Trigonal AlTlNP from first principles

This crystal was built from InGaNP (P3m1; itself made from InN by substitution) by replacing Ga by Sb, then replacing In by Al, then replacing Sb by Tl.

How was it computed?
VASP relaxed the cell in rev-vdW-DF2, with PBE PAW potentials (N, Al, P, Tl_d), a 520 eV cutoff, Gaussian smearing of 0.1 eV.

Computing times, on virtual CPUs of a shared server
Method | k-points | One run
rev-vdW-DF2 (VASP) | 14×14×5 | 2.3 min on 1 CPU
r2SCAN+rVV10 (VASP) | 14×14×5 | 10 min on 1 CPU
One run is the wall time to compute the 4-atom cell from scratch, at fixed geometry with those k-points, plus any analysis of its bands, orbitals and charges, which differs between methods.

An atom moved by 0.8 Å as the cell relaxed, so its bonds may not be those that it was built with. A machine-learned potential finds that this structure, once disturbed, distorts and gains at least 294 meV per atom. The density of states is a broadened average over interpolated bands, and can be 20% or more from the value at the Fermi level itself. The formation energy's elemental references include orthorhombic P. The Fermi velocity is from interpolated bands, which at times puts it 10 to 20% too low.

Where are the atoms?
The crystal is trigonal (P3m1). Its primitive cell in POSCAR format:
AlTlNP
1.0
1.5508 -2.686 0
1.5508 2.686 0
0 0 8.5061
N P Tl Al
1 1 1 1
Direct
0.6667 0.3333 0.4151
0 0 0.7654
0.6667 0.3333 0.1104
0 0 0.4691

What does the calculation predict?
Property | rev-vdW-DF2
Formation energy (eV/atom) | −0.234
Volume per atom (Å³) | 17.72
Density of states at E_F (states/eV per atom) | 0.47
Mean Fermi velocity (10⁵ m/s) | 5.1

It has no band gap in rev-vdW-DF2, and the states at the Fermi level are mainly P p and N p.